Relaxed structures: Ta7Nb

In Ta7Nb, every Ta atom was replaced by Ti or Ag. Each began in the structure of Ta7Nb, and the atoms and the lattice relaxed within its symmetry.

NbAg7 (Im-3m), unstable to distortion according to a learned potential, relaxed in r2SCAN (VASP):
{"group": "Im-3m", "cell": {"a": 6.558}, "sites": [["Ag", "6b", 0, 0, 0.5], ["Ag", "8c", 0.25, 0.25, 0.25], ["Nb", "2a", 0, 0, 0]]}
